Tetragonal HfRuPdSi2 from first principles

This crystal was derived from HfRuNiSi2 (I-4m2; itself made from Co2HfSi2 by substitution) by replacing Ni by Pd.

The geometry is from PBEsol (VASP, 450 eV cutoff) under symmetry constraints. Values from the machine-learned potential PET-OMat-S follow a separate relaxation.

Computing times, on virtual CPUs of a shared server
Method | k-points | One run
PBEsol (VASP) | 10×10×10 | 92 s on 1 CPU
rSCAN (VASP) | 10×10×10 | 5.4 min on 2 CPUs
PET-OMat-S | n/a | under 1 s on 1 CPU
One run is the wall time to compute the 5-atom cell from scratch, at fixed geometry with those k-points, plus any analysis of its bands, orbitals and charges, which differs between methods.

The plasma energy is the unscreened one, from the bands' slopes on the Fermi surface, which was sampled on a fine grid of its own, and not on the k-mesh. It is not the plasmon's energy, which is shifted by transitions between bands. Among metals that have been measured, Drude fits to optical data mostly come within 10% of such values for simple and noble metals. They are up to about 40% lower for transition metals and their compounds, and lower still for strongly correlated ones. The mean over directions is a root mean square. Spin-orbit coupling can matter with Hf: in tests on metals with 5d elements, it lowered the plasma energy by 5% typically and 17% at most. The product ρλ of resistivity and mean free path follows from the Fermi surface alone, which was sampled on a fine grid of its own, and not on the k-mesh. It assumes one mean free path λ for all electrons, and gives neither ρ nor λ by itself. The smaller it is, the less resistivity a thin film's or wire's surfaces add. As a guide to real films it is rough: among metals that have been measured, fits to resistivity against thickness match it for some, and are larger for most, at times tenfold. The mean over directions is a harmonic one, and can be far from the value in any one direction: here the values in the basal plane and along c differ by a factor of up to 1.8. Spin-orbit coupling can matter with Hf: in tests on W and Pt, it raised ρλ by 10 to 25%.

The crystal is tetragonal (I-4m2). Its primitive cell in extended XYZ format, in Å:
5
Lattice="0 -3.9007 0 -3.9007 0 0 1.9503 -1.9503 -4.9626" pbc="T T T"
Si -1.95 -1.95 -1.138
Si 0 -3.901 -3.825
Pd 0 -1.95 -2.481
Ru -1.95 -3.901 -2.481
Hf 0 0 0

Formation energy (eV/atom): PBEsol gives −0.754, PET-OMat-S gives −0.699
Volume per atom (Å³): PBEsol gives 15.10, PET-OMat-S gives 15.57
Drude plasma energy (mean over directions), in eV: PBEsol gives 4.92
Resistivity times mean free path, ρλ (mean over directions), in 10⁻¹⁶ Ω m²: PBEsol gives 12.7

It has no band gap in PBEsol, and the states at the Fermi level are mainly Ru d and Hf d.

At 0 K, PET-OMat-S finds no imaginary vibration in a supercell of 40 atoms.